Tetragonal Sr2PdZnN from first principles

This crystal was modelled from Sr2PdCuN (P4/mmm) by replacing Cu by Zn.

How was it computed?
Our DFT code relaxed the cell in PBEsol, with our DFT code's soft PAW datasets, plane waves to 420 eV, Gaussian smearing of 0.1 eV. A copy was also relaxed with the hybrid HSE06 (our DFT code).

Computing times, on virtual CPUs of a shared AMD EPYC server
Method | k-points | One run
PBEsol (our DFT code) | 7×7×9 | 18 s on 1 CPU
r2SCAN (our DFT code) | 7×7×9 | 35 s on 1 CPU
MS-B86bl (VASP) | 7×7×9 | not given
HSE12 (our DFT code) | 6×6×7 | 52 s on 2 CPUs
HSE06 (our DFT code) | 6×6×7 | 53 s on 2 CPUs
One run is the wall time to compute the 5-atom cell from scratch, at fixed geometry with those k-points, plus any analysis of its bands, orbitals and charges, which differs between methods.

The plasma energy is the unscreened one, from the bands' slopes on the Fermi surface, which was sampled on a fine grid of its own, and not on the k-mesh. It is not the plasmon's energy, which is shifted by transitions between bands. Among metals that have been measured, Drude fits to optical data mostly come within 10% of such values for simple and noble metals. They are up to about 40% lower for transition metals and their compounds, and lower still for strongly correlated ones. The mean over directions is a root mean square. The resistivity is only the part that phonons cause in a perfect, ordered crystal, by the Boltzmann equation with harmonic phonons and no thermal expansion. In tests, half of 74 compounds measured 1.1 to 2 times r2SCAN's value, or 1.2 to 2.1 times PBEsol's, in part from their defects. A quarter measured more, carbides often several times as much, and a few about a third less than was computed. The mean over directions is the inverse of the mean conductivity, and is near a polycrystal's value. HSE06 tends to make a metal's bands too wide and its moments too large, so a GGA is often nearer to measurement.

Where are the atoms?
The crystal is tetragonal (P4/mmm). Its primitive cell in JSON:
{"lattice_angstrom": [[5.2415, 0.0, 0.0], [0.0, 5.2415, 0.0], [0.0, 0.0, 3.7906]], "species": ["N", "Zn", "Sr", "Sr", "Pd"], "fractional": [[0.5, 0.5, 0.5], [0.5, 0.5, 0.0], [0.0, 0.5, 0.5], [0.5, 0.0, 0.5], [0.0, 0.0, 0.0]]}

What does the calculation predict?
Method | Formation energy (eV/atom) | Volume per atom (Å³) | Resistivity from phonons at 300 K (mean over directions), in μΩ cm | Drude plasma energy (mean over directions), in eV
PBEsol | −0.421 | 20.83 | 28.3 | 4.01
HSE06 | −0.416 | 21.78 | n/a | n/a

It has no band gap in PBEsol. It has none in HSE12 or HSE06 either. r2SCAN in our DFT code disagrees on the resistivity from phonons at 300 K (mean over directions), giving 38.3 μΩ cm. MS-B86bl in the program VASP disagrees on the formation energy, giving −0.287 eV/atom.

What is known of its stability?
At 0 K, PBEsol finds no imaginary vibration in a supercell of 80 atoms.